Relaxed structures: HfZrS2Te2

In a sheet of HfZrS2Te2, a fraction x of the Zr atoms was replaced by Pb. Every composition used one cell of 12 atoms with 2 of these sites, and the atoms and the in-plane lattice relaxed.

A sheet of Hf2ZrPbS4Te4, relaxed in r2SCAN (VASP):
12
Lattice="-6.685 3.9413 0 0 -7.8826 0 0 0 16.8564" pbc="T T F"
Te -4.36 -3.941 6.554
Te -4.386 0 6.558
S -1.247 -5.743 7.085
S -1.247 -2.14 7.085
Zr 0 -3.941 8.428
Hf -3.342 -1.971 8.428
Pb 0 0 8.428
Hf -3.342 1.971 8.428
S -5.438 -1.802 9.771
S -5.438 1.802 9.771
Te -2.299 -3.941 10.298
Te -2.325 0 10.303

A sheet of Hf2ZrPbS4Te4, relaxed in PBEsol (VASP):
12
Lattice="-6.584 3.8672 0 0 -7.7344 0 0 0 16.8564" pbc="T T F"
Te -4.262 -3.867 6.54
Te -4.331 0 6.551
S -1.227 -5.633 7.06
S -1.227 -2.101 7.06
Zr 0 -3.867 8.428
Hf -3.292 -1.934 8.428
Pb 0 0 8.428
Hf -3.292 1.934 8.428
S -5.357 -1.766 9.797
S -5.357 1.766 9.797
Te -2.253 -3.867 10.305
Te -2.322 0 10.317

A sheet of HfPbS2Te2, relaxed in r2SCAN (VASP):
12
Lattice="-6.8128 3.9542 0 0 -7.9085 0 0 0 16.8785" pbc="T T F"
Te -4.445 -3.954 6.561
Te -4.445 0 6.561
S -1.4 -5.931 7.012
S -1.4 -1.977 7.012
Pb 0 -3.954 8.439
Hf -3.406 -1.977 8.439
Pb 0 0 8.439
Hf -3.406 1.977 8.439
S -5.413 -1.977 9.867
S -5.413 1.977 9.867
Te -2.368 -3.954 10.318
Te -2.368 0 10.318

A sheet of HfPbS2Te2, relaxed in PBEsol (VASP):
12
Lattice="-6.7652 3.8513 0 0 -7.7025 0 0 0 16.8785" pbc="T T F"
Te -4.374 -3.851 6.539
Te -4.374 0 6.539
S -1.398 -5.777 6.992
S -1.398 -1.926 6.992
Pb 0 -3.851 8.439
Hf -3.383 -1.926 8.439
Pb 0 0 8.439
Hf -3.383 1.926 8.439
S -5.367 -1.926 9.887
S -5.367 1.926 9.887
Te -2.391 -3.851 10.339
Te -2.391 0 10.339
